Relaxed structures: Zr4Te5S

Biaxial strain was applied to Zr4Te5S in the (010) plane. Positive strain is tensile. Indices refer to the conventional cell of the ordered crystal (C2/m). The atoms and the rest of the lattice relaxed, so that the only stress is the imposed one.

Zr4Te5S (C2/m), relaxed in PBEsol (VASP):
{"group": "C2/m", "cell": {"a": 17.173, "b": 3.808, "c": 7.904, "beta": 102.27}, "sites": [["S", "2c", 0, 0, 0.5], ["Te", "2a", 0, 0, 0], ["Te", "4i", 0.167, 0.5, 0.8462], ["Te", "4i", 0.1729, 0.5, 0.3096], ["Zr", "4i", 0.0015, 0.5, 0.2885], ["Zr", "4i", 0.1481, 0, 0.5697]]}

Zr4Te5S (C2/m), -3% biaxial strain in the (010) plane, relaxed in r2SCAN (VASP):
{"group": "C2/m", "cell": {"a": 17.018, "b": 3.975, "c": 7.771, "beta": 102.37}, "sites": [["S", "2c", 0, 0, 0.5], ["Te", "2a", 0, 0, 0], ["Te", "4i", 0.1689, 0.5, 0.8447], ["Te", "4i", 0.1716, 0.5, 0.3116], ["Zr", "4i", 0.0003, 0.5, 0.2874], ["Zr", "4i", 0.1498, 0, 0.5719]]}

Zr4Te5S (C2/m), -3% biaxial strain in the (010) plane, relaxed in PBEsol (VASP):
{"group": "C2/m", "cell": {"a": 16.658, "b": 3.87, "c": 7.667, "beta": 102.27}, "sites": [["S", "2c", 0, 0, 0.5], ["Te", "2a", 0, 0, 0], ["Te", "4i", 0.1713, 0.5, 0.8504], ["Te", "4i", 0.1717, 0.5, 0.3007], ["Zr", "4i", 0.0001, 0.5, 0.7123], ["Zr", "4i", 0.1509, 0, 0.5687]]}

Zr4Te5S (C2/m), -1.5% biaxial strain in the (010) plane, relaxed in r2SCAN (VASP):
{"group": "C2/m", "cell": {"a": 17.281, "b": 3.937, "c": 7.891, "beta": 102.37}, "sites": [["S", "2c", 0, 0, 0.5], ["Te", "2a", 0, 0, 0], ["Te", "4i", 0.1669, 0.5, 0.843], ["Te", "4i", 0.172, 0.5, 0.3156], ["Zr", "4i", 0.001, 0.5, 0.2877], ["Zr", "4i", 0.1482, 0, 0.5721]]}

Zr4Te5S (C2/m), -1.5% biaxial strain in the (010) plane, relaxed in PBEsol (VASP):
{"group": "C2/m", "cell": {"a": 16.916, "b": 3.836, "c": 7.786, "beta": 102.27}, "sites": [["S", "2c", 0, 0, 0.5], ["Te", "2a", 0, 0, 0], ["Te", "4i", 0.1691, 0.5, 0.8486], ["Te", "4i", 0.1724, 0.5, 0.3051], ["Zr", "4i", 0.0007, 0.5, 0.2881], ["Zr", "4i", 0.1495, 0, 0.5694]]}

Zr4Te5S (C2/m), +1.5% biaxial strain in the (010) plane, relaxed in r2SCAN (VASP):
{"group": "C2/m", "cell": {"a": 17.807, "b": 3.88, "c": 8.132, "beta": 102.37}, "sites": [["S", "2c", 0, 0, 0.5], ["Te", "2a", 0, 0, 0], ["Te", "4i", 0.163, 0.5, 0.8376], ["Te", "4i", 0.172, 0.5, 0.3235], ["Zr", "4i", 0.0019, 0.5, 0.2882], ["Zr", "4i", 0.1447, 0, 0.5713]]}

Zr4Te5S (C2/m), +1.5% biaxial strain in the (010) plane, relaxed in PBEsol (VASP):
{"group": "C2/m", "cell": {"a": 17.431, "b": 3.784, "c": 8.023, "beta": 102.27}, "sites": [["S", "2c", 0, 0, 0.5], ["Te", "2a", 0, 0, 0], ["Te", "4i", 0.1649, 0.5, 0.8433], ["Te", "4i", 0.1732, 0.5, 0.3141], ["Zr", "4i", 0.0021, 0.5, 0.2889], ["Zr", "4i", 0.1465, 0, 0.5696]]}

Zr4Te5S (C2/m), +3% biaxial strain in the (010) plane, relaxed in r2SCAN (VASP):
{"group": "C2/m", "cell": {"a": 18.07, "b": 3.858, "c": 8.252, "beta": 102.37}, "sites": [["S", "2c", 0, 0, 0.5], ["Te", "2a", 0, 0, 0], ["Te", "4i", 0.1611, 0.5, 0.8343], ["Te", "4i", 0.1713, 0.5, 0.3272], ["Zr", "4i", 0.0021, 0.5, 0.2884], ["Zr", "4i", 0.1427, 0, 0.5704]]}

Zr4Te5S (C2/m), +3% biaxial strain in the (010) plane, relaxed in PBEsol (VASP):
{"group": "C2/m", "cell": {"a": 17.688, "b": 3.761, "c": 8.142, "beta": 102.27}, "sites": [["S", "2c", 0, 0, 0.5], ["Te", "2a", 0, 0, 0], ["Te", "4i", 0.1626, 0.5, 0.8401], ["Te", "4i", 0.1734, 0.5, 0.3187], ["Zr", "4i", 0.0026, 0.5, 0.2893], ["Zr", "4i", 0.1448, 0, 0.5694]]}

Zr4Te5S (C2/m), +3% biaxial strain in the (010) plane, other dimensions held, relaxed in r2SCAN (VASP):
{"group": "C2/m", "cell": {"a": 18.07, "b": 3.906, "c": 8.252, "beta": 102.37}, "sites": [["S", "2c", 0, 0, 0.5], ["Te", "2a", 0, 0, 0], ["Te", "4i", 0.1611, 0.5, 0.8328], ["Te", "4i", 0.1711, 0.5, 0.3286], ["Zr", "4i", 0.0021, 0.5, 0.2888], ["Zr", "4i", 0.1427, 0, 0.5705]]}

Zr4Te5S (C2/m), +3% biaxial strain in the (010) plane, other dimensions held, relaxed in PBEsol (VASP):
{"group": "C2/m", "cell": {"a": 17.688, "b": 3.808, "c": 8.142, "beta": 102.27}, "sites": [["S", "2c", 0, 0, 0.5], ["Te", "2a", 0, 0, 0], ["Te", "4i", 0.1626, 0.5, 0.8386], ["Te", "4i", 0.1733, 0.5, 0.3205], ["Zr", "4i", 0.0026, 0.5, 0.2899], ["Zr", "4i", 0.1447, 0, 0.5696]]}
